Crystal record: SrZn2Ga3 (P6/mmm)

This crystal was modelled from SrPd2Ga3 (P6/mmm) by replacing Pd by Zn.

The geometry is from r2SCAN (our DFT code, 500 eV cutoff) under symmetry constraints. Values from PBEsol (our DFT code) follow a separate relaxation.

Computing times, on virtual CPUs of a shared AMD EPYC server
Method | k-points | One run
r2SCAN (our DFT code) | 9×9×10 | 46 s on 1 CPU
PBEsol (our DFT code) | 9×9×10 | 25 s on 1 CPU
r2SCAN+rVV10 (VASP) | 9×9×10 | not given
HSE06 (our DFT code) | 7×7×8 | 34 s on 6 CPUs
HSEsol (our DFT code) | 7×7×8 | 31 s on 6 CPUs
One run is the wall time to compute the 6-atom cell from scratch, at fixed geometry with those k-points, plus any analysis of its bands, orbitals and charges, which differs between methods.

The plasma energy is the unscreened one, from the bands' slopes on the Fermi surface, which was sampled on a fine grid of its own, and not on the k-mesh. It is not the plasmon's energy, which is shifted by transitions between bands. Among metals that have been measured, Drude fits to optical data mostly come within 10% of such values for simple and noble metals. They are up to about 40% lower for transition metals and their compounds, and lower still for strongly correlated ones. The mean over directions is a root mean square. The resistivity is only the part that phonons cause in a perfect, ordered crystal, by the Boltzmann equation with harmonic phonons and no thermal expansion. In tests, half of 74 compounds measured 1.1 to 2 times r2SCAN's value, or 1.2 to 2.1 times PBEsol's, in part from their defects. A quarter measured more, carbides often several times as much, and a few about a third less than was computed. The mean over directions is the inverse of the mean conductivity, and is near a polycrystal's value.

The crystal is hexagonal (P6/mmm). Its primitive cell in JSON:
{"lattice_angstrom": [[5.7144, 0.0, 0.0], [-2.8572, 4.9488, 0.0], [0.0, 0.0, 4.1474]], "species": ["Ga", "Ga", "Ga", "Sr", "Zn", "Zn"], "fractional": [[0.5, 0.0, 0.5], [0.5, 0.5, 0.5], [0.0, 0.5, 0.5], [0.0, 0.0, 0.0], [0.3333, 0.6667, 0.0], [0.6667, 0.3333, 0.0]]}

Property | Method and value
Formation energy (eV/atom) | r2SCAN gives −0.272, PBEsol gives −0.267
Volume per atom (Å³) | r2SCAN gives 19.55, PBEsol gives 19.19
Resistivity from phonons at 300 K (mean over directions), in μΩ cm | r2SCAN gives 14.0, PBEsol gives 13.4
Drude plasma energy (mean over directions), in eV | r2SCAN gives 7.30, PBEsol gives 7.27

It has no band gap in r2SCAN. It has none in HSE06 or HSEsol either.

At 0 K, r2SCAN finds no imaginary vibration in a supercell of 72 atoms.